Crystal record: Mn2GaSi (Pmn21)

The starting structure is that of TiSi (Pnma), with Ti replaced by Mn and half of the Si replaced by Ga in one ordered arrangement.

How was it computed?
The geometry is from PBE (GPAW, 450 eV cutoff) under symmetry constraints.

Computing times, on virtual CPUs of a shared server
Method | k-points | One run
PBE (GPAW) | 10×7×8 | 3.5 min on 8 CPUs
One run is the wall time to compute the 8-atom cell from scratch, at fixed geometry with those k-points, plus any analysis of its bands, orbitals and charges, which differs between methods.

The density of states is a broadened average over interpolated bands, and can be 20% or more from the value at the Fermi level itself. The formation energy's elemental references include antiferromagnetic fcc Mn. Bulk Mn2GaSi was computed with parallel spins. At its relaxed geometry under PBE, one antiparallel start ends about 145 meV per magnetic atom higher, and no other order was tried.

Where are the atoms?
The crystal is orthorhombic (Pmn21). Its primitive cell in JSON:
{"lattice_angstrom": [[3.854, 0.0, 0.0], [0.0, 5.6741, 0.0], [0.0, 0.0, 4.8099]], "species": ["Si", "Si", "Mn", "Mn", "Mn", "Mn", "Ga", "Ga"], "fractional": [[0.0, 0.2013, 0.8383], [0.5, 0.7987, 0.3383], [0.0, 0.0715, 0.3543], [0.5, 0.4155, 0.6445], [0.5, 0.9285, 0.8543], [0.0, 0.5845, 0.1445], [0.5, 0.3026, 0.1629], [0.0, 0.6974, 0.6629]]}

What does the calculation predict?
Method | Formation energy (eV/atom) | Spin moment per atom (μB) | Volume per atom (Å³) | Density of states at E_F (states/eV per atom)
PBE | −0.050 | 1.06 | 13.15 | 0.76

It has no band gap in PBE, and the states at the Fermi level are mainly Mn d. In Quantum ESPRESSO, PBE gives a spin moment per atom of 1.15 μB and a density of states at E_F of 0.66 states/eV per atom. The machine-learned potential SevenNet-l3i5 has no result, as it relaxes the parent to another structure.